Relaxed structures: Hf5TiC2N4

One point defect at a time was put into Hf5TiC2N4: N vacancy (site 2 of 2); Hf vacancy (site 1 of 3); Hf vacancy (site 3 of 3). The perfect cell has 36 atoms. Its lattice was held, and the atoms relaxed.

Hf5TiC2N4 (P-3m1), relaxed in r2SCAN:
{"group": "P-3m1", "cell": {"a": 3.2, "c": 15.629}, "sites": [["C", "2d", "1/3", "2/3", 0.0799], ["Hf", "1b", 0, 0, 0.5], ["Hf", "2d", "1/3", "2/3", 0.3336], ["Hf", "2d", "1/3", "2/3", 0.8405], ["N", "2c", 0, 0, 0.2506], ["N", "2d", "1/3", "2/3", 0.5848], ["Ti", "1a", 0, 0, 0]]}

A neutral N vacancy (site 2 of 2) in Hf5TiC2N4 (P-3m1), 36-atom cell, relaxed in r2SCAN:
{"group": "P31m", "cell": {"a": 5.542, "c": 15.629}, "sites": [["C", "1a", 0, 0, 0.92], ["C", "2b", "1/3", "2/3", 0.9201], ["C", "3c", 0, 0.6677, 0.0798], ["Hf", "1a", 0, 0, 0.1608], ["Hf", "1a", 0, 0, 0.6656], ["Hf", "2b", "1/3", "2/3", 0.1603], ["Hf", "2b", "1/3", "2/3", 0.6662], ["Hf", "3c", 0, 0.3381, 0.5001], ["Hf", "3c", 0, 0.6583, 0.3331], ["Hf", "3c", 0, 0.6665, 0.8404], ["N", "2b", "1/3", "2/3", 0.4158], ["N", "3c", 0, 0.3309, 0.7495], ["N", "3c", 0, 0.3346, 0.2493], ["N", "3c", 0, 0.6654, 0.5857], ["Ti", "3c", 0, 0.3329, 0]]}

A neutral N vacancy (site 2 of 2) in Hf5TiC2N4 (P-3m1), 36-atom cell, relaxed in PBEsol:
{"group": "P31m", "cell": {"a": 5.508, "c": 15.53}, "sites": [["C", "1a", 0, 0, 0.079], ["C", "2b", "1/3", "2/3", 0.079], ["C", "3c", 0, 0.6677, 0.9211], ["Hf", "1a", 0, 0, 0.334], ["Hf", "1a", 0, 0, 0.8387], ["Hf", "2b", "1/3", "2/3", 0.3332], ["Hf", "2b", "1/3", "2/3", 0.8396], ["Hf", "3c", 0, 0.3411, 0.4993], ["Hf", "3c", 0, 0.6562, 0.6677], ["Hf", "3c", 0, 0.6665, 0.1601], ["N", "2b", "1/3", "2/3", 0.5842], ["N", "3c", 0, 0.331, 0.2497], ["N", "3c", 0, 0.3339, 0.7509], ["N", "3c", 0, 0.6666, 0.4151], ["Ti", "3c", 0, 0.3328, 0]]}

A neutral Hf vacancy (site 1 of 3) in Hf5TiC2N4 (P-3m1), 36-atom cell, relaxed in r2SCAN:
{"group": "P31m", "cell": {"a": 5.542, "c": 15.629}, "sites": [["C", "1a", 0, 0, 0.0787], ["C", "2b", "1/3", "2/3", 0.0818], ["C", "3c", 0, 0.3491, 0.9229], ["Hf", "1a", 0, 0, 0.3339], ["Hf", "2b", "1/3", "2/3", 0.3348], ["Hf", "2b", "1/3", "2/3", 0.8428], ["Hf", "3c", 0, 0.3255, 0.6718], ["Hf", "3c", 0, 0.3355, 0.1593], ["Hf", "3c", 0, 0.6671, 0.4982], ["N", "1a", 0, 0, 0.5844], ["N", "2b", "1/3", "2/3", 0.5851], ["N", "3c", 0, 0.3331, 0.4157], ["N", "3c", 0, 0.6519, 0.742], ["N", "3c", 0, 0.6677, 0.2507], ["Ti", "3c", 0, 0.6749, 0.9973]]}

A neutral Hf vacancy (site 1 of 3) in Hf5TiC2N4 (P-3m1), 36-atom cell, relaxed in PBEsol:
{"group": "P31m", "cell": {"a": 5.508, "c": 15.53}, "sites": [["C", "1a", 0, 0, 0.9224], ["C", "2b", "1/3", "2/3", 0.9196], ["C", "3c", 0, 0.3466, 0.0768], ["Hf", "1a", 0, 0, 0.6667], ["Hf", "2b", "1/3", "2/3", 0.1584], ["Hf", "2b", "1/3", "2/3", 0.6658], ["Hf", "3c", 0, 0.3251, 0.328], ["Hf", "3c", 0, 0.3353, 0.8406], ["Hf", "3c", 0, 0.6672, 0.5011], ["N", "1a", 0, 0, 0.4158], ["N", "2b", "1/3", "2/3", 0.4146], ["N", "3c", 0, 0.3331, 0.5841], ["N", "3c", 0, 0.653, 0.2561], ["N", "3c", 0, 0.6677, 0.7501], ["Ti", "3c", 0, 0.6742, 0.0027]]}

A neutral Hf vacancy (site 3 of 3) in Hf5TiC2N4 (P-3m1), 36-atom cell, relaxed in r2SCAN:
{"group": "P-31m", "cell": {"a": 5.542, "c": 15.629}, "sites": [["C", "6k", 0, 0.3331, 0.0803], ["Hf", "2d", "1/3", "2/3", 0.5], ["Hf", "6k", 0, 0.3239, 0.3366], ["Hf", "6k", 0, 0.3327, 0.8395], ["N", "2e", 0, 0, 0.25], ["N", "4h", "1/3", "2/3", 0.2523], ["N", "6k", 0, 0.3451, 0.5868], ["Ti", "1a", 0, 0, 0], ["Ti", "2c", "1/3", "2/3", 0]]}

A neutral Hf vacancy (site 3 of 3) in Hf5TiC2N4 (P-3m1), 36-atom cell, relaxed in PBEsol:
{"group": "P-31m", "cell": {"a": 5.508, "c": 15.53}, "sites": [["C", "6k", 0, 0.3331, 0.9206], ["Hf", "2d", "1/3", "2/3", 0.5], ["Hf", "6k", 0, 0.3241, 0.6638], ["Hf", "6k", 0, 0.3327, 0.161], ["N", "2e", 0, 0, 0.2493], ["N", "4h", "1/3", "2/3", 0.2517], ["N", "6k", 0, 0.3436, 0.4137], ["Ti", "1a", 0, 0, 0], ["Ti", "2c", "1/3", "2/3", 0]]}
